Relaxed structures: Y2Sc2InN5

The amount of Se in Y2Sc2InN5 was varied, by putting it in place of one N atom (next to 6 Sc) in cells of 30 and 10 atoms. In each cell the atoms and the lattice relaxed.

Se substituting for N (next to 6 Sc) in Y2Sc2InN5 (R-3m), 6.67% Se, relaxed in r2SCAN (VASP):
{"group": "C2/m", "cell": {"a": 5.873, "b": 10.17, "c": 13.733, "beta": 98.19}, "sites": [["In", "2a", 0, 0, 0], ["In", "4g", 0, 0.3349, 0], ["N", "4h", 0, 0.1667, 0.5], ["N", "4i", 0.0978, 0, 0.3036], ["N", "4i", 0.1981, 0.5, 0.0984], ["N", "8j", 0.1031, 0.3316, 0.3036], ["N", "8j", 0.2002, 0.1659, 0.098], ["Sc", "4i", 0.1652, 0, 0.603], ["Sc", "8j", 0.219, 0.3154, 0.6029], ["Se", "2d", 0, 0.5, 0.5], ["Y", "4i", 0.099, 0.5, 0.7966], ["Y", "8j", 0.1011, 0.1668, 0.8038]]}

Se substituting for N (next to 6 Sc) in Y2Sc2InN5 (R-3m), 6.67% Se, relaxed in PBEsol (Quantum ESPRESSO):
{"group": "C2/m", "cell": {"a": 5.83, "b": 10.097, "c": 13.608, "beta": 98.21}, "sites": [["In", "2a", 0, 0, 0], ["In", "4g", 0, 0.3347, 0], ["N", "4h", 0, 0.1667, 0.5], ["N", "4i", 0.0984, 0, 0.3044], ["N", "4i", 0.1983, 0.5, 0.0992], ["N", "8j", 0.1031, 0.3318, 0.3043], ["N", "8j", 0.2004, 0.1659, 0.0988], ["Sc", "4i", 0.1655, 0, 0.6027], ["Sc", "8j", 0.2187, 0.3156, 0.6026], ["Se", "2d", 0, 0.5, 0.5], ["Y", "4i", 0.0989, 0.5, 0.7965], ["Y", "8j", 0.1009, 0.1668, 0.8032]]}

Se substituting for N (next to 6 Sc) in Y2Sc2InN5 (R-3m), 20% Se, relaxed in r2SCAN (VASP):
10
Lattice="-3.4251 0 0 1.7126 -2.9662 0 -1.7126 0.9887 14.31" pbc="T T T"
In 0 0 0
N 0 -1.977 1.329
Y -1.713 -0.989 2.685
N -3.425 0 4.171
Sc 0 -1.977 5.294
Se -1.713 -0.989 7.155
Sc -3.425 0 9.016
N 0 -1.977 10.139
Y -1.713 -0.989 11.625
N -3.425 0 12.981

Se substituting for N (next to 6 Sc) in Y2Sc2InN5 (R-3m), 20% Se, relaxed in PBEsol (Quantum ESPRESSO):
10
Lattice="-3.395 0 0 1.6975 -2.9401 0 -1.6975 0.98 14.2018" pbc="T T T"
In 0 0 0
N 0 -1.96 1.329
Y -1.697 -0.98 2.668
N -3.395 0 4.152
Sc 0 -1.96 5.253
Se -1.697 -0.98 7.101
Sc -3.395 0 8.949
N 0 -1.96 10.049
Y -1.697 -0.98 11.534
N -3.395 0 12.873
